Computed properties of Ti4SnC2Se (P-6m2)

Ti4SnC2Se was derived from Zr4SnC2Se (P-6m2) by replacing Zr by Ti.

Method
r2SCAN: meta-GGA DFT (our DFT code), gave the structure
HSE06: hybrid DFT (our DFT code), relaxed for itself
PBEsol: plane-wave DFT (our DFT code), relaxed for itself

Computing times, on virtual CPUs of a shared AMD EPYC server
Method | k-points | One run
r2SCAN (our DFT code) | 13×13×3 | 42 s on 1 CPU
PBEsol (our DFT code) | 13×13×3 | 29 s on 1 CPU
TPSS (VASP) | 13×13×3 | not given
HSE06 (our DFT code) | 11×11×3 | 42 s on 6 CPUs
One run is the wall time to compute the 8-atom cell from scratch, at fixed geometry with those k-points, plus any analysis of its bands, orbitals and charges, which differs between methods.

The formation energy's elemental references include diamond-cubic C. The resistivity is only the part that phonons cause in a perfect, ordered crystal, by the Boltzmann equation with harmonic phonons and no thermal expansion. In tests, half of 74 compounds measured 1.1 to 2 times r2SCAN's value, or 1.2 to 2.1 times PBEsol's, in part from their defects. A quarter measured more, carbides often several times as much, and a few about a third less than was computed. The mean over directions is the inverse of the mean conductivity, and is near a polycrystal's value. HSE06 tends to make a metal's bands too wide and its moments too large, so a GGA is often nearer to measurement.

Structure
data_Ti4SnC2Se
_symmetry_space_group_name_H-M 'P-6m2'
_symmetry_Int_Tables_number 187
_cell_length_a 3.215
_cell_length_b 3.215
_cell_length_c 12.677
_cell_angle_alpha 90
_cell_angle_beta 90
_cell_angle_gamma 120
loop_
_atom_site_label
_atom_site_fract_x
_atom_site_fract_y
_atom_site_fract_z
C1 0.3333 0.6667 0.2677
Se1 0 0 0.5
Ti1 0.6667 0.3333 0.3557
Ti2 0 0 0.1827
Sn1 0.6667 0.3333 0

Properties
Method | Formation energy (eV/atom) | Volume per atom (Å³) | Resistivity from phonons at 300 K (mean over directions), in μΩ cm | Bulk modulus (GPa)
r2SCAN | −1.041 | 14.18 | 27.9 | n/a
HSE06 | −1.032 | 13.92 | n/a | n/a
PBEsol | −1.006 | 13.81 | 24.3 | 157

It has no band gap in r2SCAN, and the states at the Fermi level are mainly Ti d. It has none in HSE06 either.

Stability
At 0 K, r2SCAN finds no imaginary vibration in a supercell of 400 atoms.